Crystal record: Ti6Al3CN2 (C2/m)

Ti6Al3CN2 was modelled from Hf2AlN (R-3m) by replacing 33.3% of the N by C in an ordered pattern, then replacing Hf by Ti.

How was it computed?
The geometry is from r2SCAN (our DFT code, 500 eV cutoff) under symmetry constraints. Values from the hybrid HSE06 (our DFT code), PBEsol (our DFT code) and the machine-learned potential PET-OMAD-S follow a separate relaxation.

Computing times, on virtual CPUs of a shared AMD EPYC server
Method | k-points | One run
r2SCAN (our DFT code) | 7×7×5 | 77 s on 1 CPU
PBEsol (our DFT code) | 7×7×5 | 50 s on 1 CPU
r2SCAN-L (VASP) | 7×7×5 | not given
r2SCAN+D3(BJ) (our DFT code) | 7×7×5 | 53 s on 1 CPU
HSE06 (our DFT code) | 7×7×5 | 52 s on 6 CPUs
HSE12s (our DFT code) | 7×7×5 | 54 s on 6 CPUs
PET-OMAD-S | n/a | under 1 s on 1 CPU
PBEsol+DMFT (w2dynamics) | 8×8×6 | not given
One run is the wall time to compute the 12-atom cell from scratch, at fixed geometry with those k-points, plus any analysis of its bands, orbitals and charges, which differs between methods. DMFT's k-points and times are for primitive cells, which can have fewer atoms, and one run covers its bands and all the iterations of its loop.

The formation energy's elemental references include diamond-cubic C. HSE06 tends to make a metal's bands too wide and its moments too large, so a GGA is often nearer to measurement. The density of states is a broadened average over interpolated bands, and can be 20% or more from the value at the Fermi level itself.

Where are the atoms?
data_Ti6Al3CN2
_symmetry_space_group_name_H-M 'C2/m'
_symmetry_Int_Tables_number 12
_cell_length_a 5.2
_cell_length_b 9.005
_cell_length_c 7.079
_cell_angle_alpha 90
_cell_angle_beta 104.16
_cell_angle_gamma 90
loop_
_atom_site_label
_atom_site_fract_x
_atom_site_fract_y
_atom_site_fract_z
C1 0 0.5 0.5
N1 0 0.1667 0.5
Al1 0 0 0
Al2 0 0.334 0
Ti1 0.2761 0.1677 0.3311
Ti2 0.2209 0 0.6687

What is known of its stability?
At 0 K, r2SCAN finds no imaginary vibration at the zone centre.

What does the calculation predict?
Property | r2SCAN | HSE06 | PBEsol | PET-OMAD-S
Formation energy (eV/atom) | −1.092 | −1.078 | −1.070 | −1.109
Volume per atom (Å³) | 13.39 | 13.22 | 13.18 | 13.16
Bulk modulus (GPa) | n/a | 161 | 152 | 131
Density of states within 0.4 eV of E_F (states/eV per atom) | 0.45 | 0.35 | 0.48 | n/a
Shear modulus (GPa) | n/a | 114 | 101 | 80
Debye temperature from elasticity (K) | n/a | 720 | 677 | 604
Highest phonon at Γ (cm⁻¹) | 683 | 705 | 692 | 698

It has no band gap in r2SCAN, and the states at the Fermi level are mainly Ti d. It has none in HSE06 or HSE12s either. Dynamical mean-field theory (PBEsol+DMFT in w2dynamics; U = 4.6 eV and J = 0.57 eV on Ti d; a static U of 6 eV on N p) describes the paramagnet at 600 K. Such results depend on U and J, and some true Mott insulators stay metals. The paramagnet is a Fermi liquid. It has a mass enhancement of 1.2 and no large unscreened d moment.